Computed properties of Ta3W5N8 (C2/m)

Ta3W5N8 was modelled from MoN (P63mc) by replacing Mo by W, then replacing 37.5% of the W by Ta in an ordered pattern.

Method
We optimised the atoms and lattice with plane-wave r2SCAN, keeping the symmetry. For comparison we relaxed it with PBEsol and the machine-learned potential MACE-MPA-0.

Computing times, on virtual CPUs of a shared AMD EPYC server
Method | k-points | One run
r2SCAN | 6×6×5 | 1.9 min on 1 CPU
PBEsol | 6×6×5 | 2.9 min on 1 CPU
MACE-MPA-0 | n/a | under 1 s on 1 CPU
One run is the wall time to compute the 16-atom cell from scratch, at fixed geometry with those k-points, plus any analysis of its bands, orbitals and charges, which differs between methods.

The density of states is a broadened average over interpolated bands, and can be 20% or more from the value at the Fermi level itself.

Structure
Monoclinic, C2/m (No. 12), with a = 9.855 Å, b = 5.746 Å, c = 5.815 Å, β = 90.1°
N 8j (0.418, 0.251, 0.250), 4i (0.168, 0, 0.248), 4i (0.668, 0, 0.249)
Ta 4f (1/4, 1/4, 1/2), 2b (0, 1/2, 0)
W 4e (1/4, 1/4, 0), 2c (0, 0, 1/2), 2d (0, 1/2, 1/2), 2a (0, 0, 0)

Stability
At 0 K, r2SCAN finds it unstable, with imaginary vibration at the zone centre (down to 61i cm⁻¹), though PBEsol finds no imaginary vibration at the zone centre.

Properties
Property | r2SCAN | PBEsol | MACE-MPA-0
Formation energy (eV/atom) | −0.575 | −0.684 | −0.502
Volume per atom (Å³) | 10.29 | 10.16 | 10.35
Bulk modulus (GPa) | n/a | 390 | 443
Density of states within 0.4 eV of E_F (states/eV per atom) | 0.38 | 0.39 | n/a
Shear modulus (GPa) | n/a | 201 | 182
Debye temperature from elasticity (K) | n/a | 542 | 520

It has no band gap in r2SCAN.